Relaxed structures: SrPdAuSn2

In SrPdAuSn2, one Sn atom in 12 (4-fold site) was replaced by Sb or Bi. All runs used one cell of 30 atoms, in which the atoms and the lattice relaxed.

SrPdAuSn2 (Cmme), relaxed in r2SCAN:
{"group": "Cmme", "cell": {"a": 6.635, "b": 6.669, "c": 10.874}, "sites": [["Au", "4a", 0.25, 0, 0], ["Pd", "4g", 0, 0.25, 0.6219], ["Sn", "4b", 0.25, 0, 0.5], ["Sn", "4g", 0, 0.25, 0.864], ["Sr", "4g", 0, 0.25, 0.2446]]}

SrPdAuSn2 (Cmme), relaxed in PBEsol:
{"group": "Cmme", "cell": {"a": 6.576, "b": 6.609, "c": 10.806}, "sites": [["Au", "4a", 0.25, 0, 0], ["Pd", "4g", 0, 0.25, 0.6225], ["Sn", "4b", 0.25, 0, 0.5], ["Sn", "4g", 0, 0.25, 0.8637], ["Sr", "4g", 0, 0.25, 0.2451]]}

SrPdAuSn2 (Cmme), relaxed in HSE06:
{"group": "Cmme", "cell": {"a": 6.615, "b": 6.642, "c": 10.942}, "sites": [["Au", "4a", 0.25, 0, 0], ["Pd", "4g", 0, 0.25, 0.6222], ["Sn", "4b", 0.25, 0, 0.5], ["Sn", "4g", 0, 0.25, 0.8633], ["Sr", "4g", 0, 0.25, 0.2458]]}

SrPdAuSn2 (Cmme), relaxed in HSE12s:
{"group": "Cmme", "cell": {"a": 6.611, "b": 6.642, "c": 10.941}, "sites": [["Au", "4a", 0.25, 0, 0], ["Pd", "4g", 0, 0.25, 0.622], ["Sn", "4b", 0.25, 0, 0.5], ["Sn", "4g", 0, 0.25, 0.8632], ["Sr", "4g", 0, 0.25, 0.2458]]}

Sb substituting for Sn (4-fold site) in SrPdAuSn2 (Cmme), 1 in 12, relaxed in r2SCAN:
{"group": "C222", "cell": {"a": 6.665, "b": 20.011, "c": 10.846}, "sites": [["Au", "2a", 0, 0, 0], ["Au", "2b", 0, 0.5, 0], ["Au", "4g", 0, 0.1647, 0], ["Au", "4g", 0, 0.3353, 0], ["Pd", "4k", 0.25, 0.25, 0.6258], ["Pd", "8l", 0.2496, 0.0845, 0.3807], ["Sb", "2d", 0, 0, 0.5], ["Sn", "2c", 0, 0.5, 0.5], ["Sn", "4h", 0, 0.1691, 0.5], ["Sn", "4h", 0, 0.3322, 0.5], ["Sn", "4k", 0.25, 0.25, 0.8681], ["Sn", "8l", 0.2495, 0.4175, 0.1377], ["Sr", "4k", 0.25, 0.25, 0.2417], ["Sr", "8l", 0.2489, 0.0834, 0.7539]]}

Sb substituting for Sn (4-fold site) in SrPdAuSn2 (Cmme), 1 in 12, relaxed in PBEsol:
{"group": "C222", "cell": {"a": 6.605, "b": 19.819, "c": 10.784}, "sites": [["Au", "2a", 0, 0, 0], ["Au", "2b", 0, 0.5, 0], ["Au", "4g", 0, 0.1647, 0], ["Au", "4g", 0, 0.3353, 0], ["Pd", "4k", 0.25, 0.25, 0.6262], ["Pd", "8l", 0.249, 0.0842, 0.3799], ["Sb", "2d", 0, 0, 0.5], ["Sn", "2c", 0, 0.5, 0.5], ["Sn", "4h", 0, 0.1689, 0.5], ["Sn", "4h", 0, 0.3324, 0.5], ["Sn", "4k", 0.25, 0.25, 0.8678], ["Sn", "8l", 0.2495, 0.4175, 0.138], ["Sr", "4k", 0.25, 0.25, 0.2423], ["Sr", "8l", 0.2491, 0.0835, 0.7536]]}

Sb substituting for Sn (4-fold site) in SrPdAuSn2 (Cmme), 1 in 12, relaxed in HSE06:
{"group": "C222", "cell": {"a": 6.629, "b": 19.946, "c": 10.922}, "sites": [["Au", "2a", 0, 0, 0], ["Au", "2b", 0, 0.5, 0], ["Au", "4g", 0, 0.1646, 0], ["Au", "4g", 0, 0.3354, 0], ["Pd", "4k", 0.25, 0.25, 0.6263], ["Pd", "8l", 0.2491, 0.0843, 0.3806], ["Sb", "2d", 0, 0, 0.5], ["Sn", "2c", 0, 0.5, 0.5], ["Sn", "4h", 0, 0.1692, 0.5], ["Sn", "4h", 0, 0.3322, 0.5], ["Sn", "4k", 0.25, 0.25, 0.8675], ["Sn", "8l", 0.2492, 0.4174, 0.1385], ["Sr", "4k", 0.25, 0.25, 0.2428], ["Sr", "8l", 0.2486, 0.0833, 0.7525]]}

Bi substituting for Sn (4-fold site) in SrPdAuSn2 (Cmme), 1 in 12, relaxed in r2SCAN:
{"group": "C222", "cell": {"a": 6.689, "b": 20.074, "c": 10.867}, "sites": [["Au", "2a", 0, 0, 0], ["Au", "2b", 0, 0.5, 0], ["Au", "4g", 0, 0.1655, 0], ["Au", "4g", 0, 0.3346, 0], ["Bi", "2d", 0, 0, 0.5], ["Pd", "4k", 0.25, 0.25, 0.626], ["Pd", "8l", 0.2409, 0.4126, 0.3771], ["Sn", "2c", 0, 0.5, 0.5], ["Sn", "4h", 0, 0.1684, 0.5], ["Sn", "4h", 0, 0.3305, 0.5], ["Sn", "4k", 0.25, 0.25, 0.8678], ["Sn", "8l", 0.2496, 0.0826, 0.1359], ["Sr", "4k", 0.25, 0.25, 0.2413], ["Sr", "8l", 0.2489, 0.4159, 0.756]]}

Bi substituting for Sn (4-fold site) in SrPdAuSn2 (Cmme), 1 in 12, relaxed in PBEsol:
{"group": "C222", "cell": {"a": 6.627, "b": 19.881, "c": 10.809}, "sites": [["Au", "2a", 0, 0, 0], ["Au", "2b", 0, 0.5, 0], ["Au", "4g", 0, 0.1657, 0], ["Au", "4g", 0, 0.3345, 0], ["Bi", "2d", 0, 0, 0.5], ["Pd", "4k", 0.25, 0.25, 0.6261], ["Pd", "8l", 0.2415, 0.413, 0.3762], ["Sn", "2c", 0, 0.5, 0.5], ["Sn", "4h", 0, 0.1681, 0.5], ["Sn", "4h", 0, 0.3308, 0.5], ["Sn", "4k", 0.25, 0.25, 0.8671], ["Sn", "8l", 0.2494, 0.0827, 0.136], ["Sr", "4k", 0.25, 0.25, 0.242], ["Sr", "8l", 0.2486, 0.4158, 0.756]]}

Bi substituting for Sn (4-fold site) in SrPdAuSn2 (Cmme), 1 in 12, relaxed in HSE06:
{"group": "C222", "cell": {"a": 6.654, "b": 20.003, "c": 10.954}, "sites": [["Au", "2a", 0, 0, 0], ["Au", "2b", 0, 0.5, 0], ["Au", "4g", 0, 0.1657, 0], ["Au", "4g", 0, 0.3343, 0], ["Bi", "2d", 0, 0, 0.5], ["Pd", "4k", 0.25, 0.25, 0.6262], ["Pd", "8l", 0.2413, 0.4128, 0.3762], ["Sn", "2c", 0, 0.5, 0.5], ["Sn", "4h", 0, 0.1682, 0.5], ["Sn", "4h", 0, 0.3307, 0.5], ["Sn", "4k", 0.25, 0.25, 0.8667], ["Sn", "8l", 0.2498, 0.0828, 0.1362], ["Sr", "4k", 0.25, 0.25, 0.2427], ["Sr", "8l", 0.2493, 0.416, 0.7549]]}

Bi substituting for Sn (4-fold site) in SrPdAuSn2 (Cmme), 1 in 12, relaxed in HSE12s:
{"group": "C222", "cell": {"a": 6.653, "b": 19.995, "c": 10.954}, "sites": [["Au", "2a", 0, 0, 0], ["Au", "2b", 0, 0.5, 0], ["Au", "4g", 0, 0.1658, 0], ["Au", "4g", 0, 0.3342, 0], ["Bi", "2d", 0, 0, 0.5], ["Pd", "4k", 0.25, 0.25, 0.6261], ["Pd", "8l", 0.2412, 0.4128, 0.3763], ["Sn", "2c", 0, 0.5, 0.5], ["Sn", "4h", 0, 0.1683, 0.5], ["Sn", "4h", 0, 0.3308, 0.5], ["Sn", "4k", 0.25, 0.25, 0.8665], ["Sn", "8l", 0.25, 0.4171, 0.1362], ["Sr", "4k", 0.25, 0.25, 0.2428], ["Sr", "8l", 0.2495, 0.4161, 0.7549]]}
